Relaxed structures: Sr2TaNbN2O4

The Ta and Nb atoms of Sr2TaNbN2O4 were arranged in different patterns on the sites that they share. All patterns used one cell of 20 atoms with 4 of these sites, and the atoms and the lattice relaxed.

Sr2TaNbN2O4 (P4cc), relaxed in PBEsol (VASP):
{"group": "P4cc", "cell": {"a": 5.559, "c": 8.433}, "sites": [["N", "2a", 0, 0, 0.019], ["N", "2b", 0.5, 0.5, 0.0218], ["Nb", "2b", 0.5, 0.5, 0.2409], ["O", "8d", 0.1975, 0.3023, 0.767], ["Sr", "4c", 0, 0.5, 0.0048], ["Ta", "2a", 0, 0, 0.2443]]}

Sr2TaNbN2O4 (P4cc), relaxed in r2SCAN (VASP):
{"group": "P4cc", "cell": {"a": 5.586, "c": 8.547}, "sites": [["N", "2a", 0, 0, 0.0221], ["N", "2b", 0.5, 0.5, 0.025], ["Nb", "2b", 0.5, 0.5, 0.2386], ["O", "8d", 0.2012, 0.2981, 0.7683], ["Sr", "4c", 0, 0.5, 0.0018], ["Ta", "2a", 0, 0, 0.2412]]}

Sr2TaNbN2O4 (P4bm), relaxed in PBEsol (VASP):
{"group": "P4bm", "cell": {"a": 5.557, "c": 8.442}, "sites": [["N", "2a", 0, 0, 0.0203], ["N", "2a", 0, 0, 0.5208], ["Nb", "2a", 0, 0, 0.7416], ["O", "4c", 0.1964, 0.3036, 0.7653], ["O", "4c", 0.1988, 0.6988, 0.2689], ["Sr", "2b", 0, 0.5, 0.0028], ["Sr", "2b", 0, 0.5, 0.5065], ["Ta", "2a", 0, 0, 0.2432]]}

Sr2TaNbN2O4 (P4bm), relaxed in r2SCAN (VASP):
{"group": "P4bm", "cell": {"a": 5.584, "c": 8.558}, "sites": [["N", "2a", 0, 0, 0.0237], ["N", "2a", 0, 0, 0.5237], ["Nb", "2a", 0, 0, 0.7386], ["O", "4c", 0.1994, 0.3006, 0.7662], ["O", "4c", 0.2039, 0.7039, 0.2707], ["Sr", "2b", 0, 0.5, 0.5033], ["Sr", "2b", 0, 0.5, 0.9998], ["Ta", "2a", 0, 0, 0.2408]]}
